Relaxed structures: GeSi13

A uniaxial stress strained GeSi13 along [010]. Positive strain is tensile. Indices refer to the conventional cell of the ordered crystal (Cm). On the cubic axes of the simpler crystal in which Si and Ge aren't told apart, [010] is of the type <110>. The atoms and the rest of the lattice relaxed, so that the only stress is the imposed one.

GeSi13 (Cm), -1.6% uniaxial strain along [010], relaxed in r2SCAN (VASP):
{"group": "Cm", "cell": {"a": 16.893, "b": 3.797, "c": 9.467, "beta": 112.17}, "sites": [["Ge", "2a", 0.0711, 0.5, 0.9645], ["Si", "2a", 0.072, 0.5, 0.2181], ["Si", "2a", 0.1424, 0, 0.6772], ["Si", "2a", 0.1452, 0, 0.9272], ["Si", "2a", 0.2143, 0.5, 0.642], ["Si", "2a", 0.2145, 0.5, 0.3934], ["Si", "2a", 0.2858, 0, 0.3559], ["Si", "2a", 0.2863, 0, 0.1073], ["Si", "2a", 0.3561, 0.5, 0.8214], ["Si", "2a", 0.3582, 0.5, 0.0719], ["Si", "2a", 0.4267, 0, 0.7831], ["Si", "2a", 0.4276, 0, 0.5353], ["Si", "2a", 0.4998, 0.5, 0.5007], ["Si", "2a", 0.4999, 0.5, 0.252]]}

GeSi13 (Cm), -1.6% uniaxial strain along [010], relaxed in PBEsol (GPAW):
{"group": "Cm", "cell": {"a": 16.905, "b": 3.799, "c": 9.473, "beta": 112.18}, "sites": [["Ge", "2a", 0.0711, 0.5, 0.9645], ["Si", "2a", 0.0721, 0.5, 0.2186], ["Si", "2a", 0.1423, 0, 0.6769], ["Si", "2a", 0.1455, 0, 0.927], ["Si", "2a", 0.2143, 0.5, 0.6419], ["Si", "2a", 0.2146, 0.5, 0.3935], ["Si", "2a", 0.2858, 0, 0.3557], ["Si", "2a", 0.2865, 0, 0.1073], ["Si", "2a", 0.3559, 0.5, 0.8214], ["Si", "2a", 0.3584, 0.5, 0.072], ["Si", "2a", 0.4264, 0, 0.7828], ["Si", "2a", 0.4274, 0, 0.5352], ["Si", "2a", 0.4997, 0.5, 0.5008], ["Si", "2a", 0.5, 0.5, 0.2523]]}

GeSi13 (Cm), -0.8% uniaxial strain along [010], relaxed in r2SCAN (VASP):
{"group": "Cm", "cell": {"a": 16.849, "b": 3.827, "c": 9.456, "beta": 112.08}, "sites": [["Ge", "2a", 0.0713, 0.5, 0.9643], ["Si", "2a", 0.0001, 0, 0.2519], ["Si", "2a", 0.0719, 0.5, 0.2182], ["Si", "2a", 0.1426, 0, 0.6771], ["Si", "2a", 0.1451, 0, 0.9273], ["Si", "2a", 0.2142, 0.5, 0.6421], ["Si", "2a", 0.2146, 0.5, 0.3933], ["Si", "2a", 0.2856, 0, 0.356], ["Si", "2a", 0.2865, 0, 0.1072], ["Si", "2a", 0.3562, 0.5, 0.8213], ["Si", "2a", 0.3581, 0.5, 0.072], ["Si", "2a", 0.4265, 0, 0.7832], ["Si", "2a", 0.4277, 0, 0.5352], ["Si", "2a", 0.4996, 0.5, 0.5008]]}

GeSi13 (Cm), -0.8% uniaxial strain along [010], relaxed in PBEsol (GPAW):
{"group": "Cm", "cell": {"a": 16.858, "b": 3.83, "c": 9.461, "beta": 112.08}, "sites": [["Ge", "2a", 0.0713, 0.5, 0.9644], ["Si", "2a", 0.0001, 0, 0.2523], ["Si", "2a", 0.072, 0.5, 0.2187], ["Si", "2a", 0.1425, 0, 0.6768], ["Si", "2a", 0.1454, 0, 0.9271], ["Si", "2a", 0.2141, 0.5, 0.642], ["Si", "2a", 0.2148, 0.5, 0.3934], ["Si", "2a", 0.2856, 0, 0.3558], ["Si", "2a", 0.2867, 0, 0.1072], ["Si", "2a", 0.3561, 0.5, 0.8213], ["Si", "2a", 0.3582, 0.5, 0.0721], ["Si", "2a", 0.4262, 0, 0.7829], ["Si", "2a", 0.4276, 0, 0.5351], ["Si", "2a", 0.4995, 0.5, 0.5009]]}

GeSi13 (Cm), +0.8% uniaxial strain along [010], relaxed in r2SCAN (VASP):
{"group": "Cm", "cell": {"a": 16.761, "b": 3.889, "c": 9.433, "beta": 111.9}, "sites": [["Ge", "2a", 0.0716, 0.5, 0.9642], ["Si", "2a", 0.0004, 0, 0.2518], ["Si", "2a", 0.0716, 0.5, 0.2184], ["Si", "2a", 0.1429, 0, 0.677], ["Si", "2a", 0.1448, 0, 0.9274], ["Si", "2a", 0.2139, 0.5, 0.6422], ["Si", "2a", 0.2149, 0.5, 0.3931], ["Si", "2a", 0.2853, 0, 0.3562], ["Si", "2a", 0.2868, 0, 0.1071], ["Si", "2a", 0.3565, 0.5, 0.8211], ["Si", "2a", 0.3578, 0.5, 0.0721], ["Si", "2a", 0.4262, 0, 0.7833], ["Si", "2a", 0.428, 0, 0.5351], ["Si", "2a", 0.4993, 0.5, 0.501]]}

GeSi13 (Cm), +0.8% uniaxial strain along [010], relaxed in PBEsol (GPAW):
{"group": "Cm", "cell": {"a": 16.762, "b": 3.892, "c": 9.435, "beta": 111.89}, "sites": [["Ge", "2a", 0.0716, 0.5, 0.9642], ["Si", "2a", 0.0005, 0, 0.2521], ["Si", "2a", 0.0716, 0.5, 0.2189], ["Si", "2a", 0.1428, 0, 0.6766], ["Si", "2a", 0.1451, 0, 0.9272], ["Si", "2a", 0.2138, 0.5, 0.6421], ["Si", "2a", 0.2151, 0.5, 0.3932], ["Si", "2a", 0.2853, 0, 0.3559], ["Si", "2a", 0.287, 0, 0.1071], ["Si", "2a", 0.3564, 0.5, 0.8212], ["Si", "2a", 0.3579, 0.5, 0.0723], ["Si", "2a", 0.4259, 0, 0.7831], ["Si", "2a", 0.4279, 0, 0.535], ["Si", "2a", 0.4991, 0.5, 0.5011]]}

GeSi13 (Cm), +1.6% uniaxial strain along [010], relaxed in r2SCAN (VASP):
{"group": "Cm", "cell": {"a": 16.716, "b": 3.92, "c": 9.422, "beta": 111.8}, "sites": [["Ge", "2a", 0.0718, 0.5, 0.9641], ["Si", "2a", 0.0005, 0, 0.2517], ["Si", "2a", 0.0714, 0.5, 0.2185], ["Si", "2a", 0.143, 0, 0.6769], ["Si", "2a", 0.1447, 0, 0.9275], ["Si", "2a", 0.2137, 0.5, 0.6423], ["Si", "2a", 0.2151, 0.5, 0.3931], ["Si", "2a", 0.2852, 0, 0.3562], ["Si", "2a", 0.287, 0, 0.1071], ["Si", "2a", 0.3566, 0.5, 0.8211], ["Si", "2a", 0.3576, 0.5, 0.0722], ["Si", "2a", 0.426, 0, 0.7834], ["Si", "2a", 0.4282, 0, 0.535], ["Si", "2a", 0.4991, 0.5, 0.501]]}

GeSi13 (Cm), +1.6% uniaxial strain along [010], relaxed in PBEsol (GPAW):
{"group": "Cm", "cell": {"a": 16.713, "b": 3.923, "c": 9.422, "beta": 111.78}, "sites": [["Ge", "2a", 0.0718, 0.5, 0.9641], ["Si", "2a", 0.0006, 0, 0.252], ["Si", "2a", 0.0715, 0.5, 0.219], ["Si", "2a", 0.143, 0, 0.6765], ["Si", "2a", 0.1449, 0, 0.9273], ["Si", "2a", 0.2136, 0.5, 0.6422], ["Si", "2a", 0.2152, 0.5, 0.3931], ["Si", "2a", 0.2851, 0, 0.356], ["Si", "2a", 0.2872, 0, 0.107], ["Si", "2a", 0.3565, 0.5, 0.8211], ["Si", "2a", 0.3578, 0.5, 0.0724], ["Si", "2a", 0.4257, 0, 0.7832], ["Si", "2a", 0.4281, 0, 0.5349], ["Si", "2a", 0.499, 0.5, 0.5012]]}

GeSi13 (Cm), +1.6% uniaxial strain along [010], other dimensions held, relaxed in r2SCAN (VASP):
{"group": "Cm", "cell": {"a": 16.805, "b": 3.92, "c": 9.444, "beta": 111.99}, "sites": [["Ge", "2a", 0.0718, 0.5, 0.9641], ["Si", "2a", 0.0005, 0, 0.2518], ["Si", "2a", 0.0715, 0.5, 0.2185], ["Si", "2a", 0.143, 0, 0.6769], ["Si", "2a", 0.1447, 0, 0.9275], ["Si", "2a", 0.2137, 0.5, 0.6423], ["Si", "2a", 0.215, 0.5, 0.3931], ["Si", "2a", 0.2852, 0, 0.3562], ["Si", "2a", 0.287, 0, 0.1071], ["Si", "2a", 0.3566, 0.5, 0.8211], ["Si", "2a", 0.3577, 0.5, 0.0722], ["Si", "2a", 0.4261, 0, 0.7834], ["Si", "2a", 0.4281, 0, 0.535], ["Si", "2a", 0.4992, 0.5, 0.501]]}

GeSi13 (Cm), +1.6% uniaxial strain along [010], other dimensions held, relaxed in PBEsol (GPAW):
{"group": "Cm", "cell": {"a": 16.81, "b": 3.923, "c": 9.448, "beta": 111.99}, "sites": [["Ge", "2a", 0.0718, 0.5, 0.9641], ["Si", "2a", 0.0006, 0, 0.2521], ["Si", "2a", 0.0715, 0.5, 0.219], ["Si", "2a", 0.1429, 0, 0.6765], ["Si", "2a", 0.145, 0, 0.9273], ["Si", "2a", 0.2137, 0.5, 0.6422], ["Si", "2a", 0.2152, 0.5, 0.3931], ["Si", "2a", 0.2851, 0, 0.356], ["Si", "2a", 0.2871, 0, 0.1071], ["Si", "2a", 0.3565, 0.5, 0.8211], ["Si", "2a", 0.3578, 0.5, 0.0724], ["Si", "2a", 0.4258, 0, 0.7832], ["Si", "2a", 0.428, 0, 0.5349], ["Si", "2a", 0.499, 0.5, 0.5011]]}
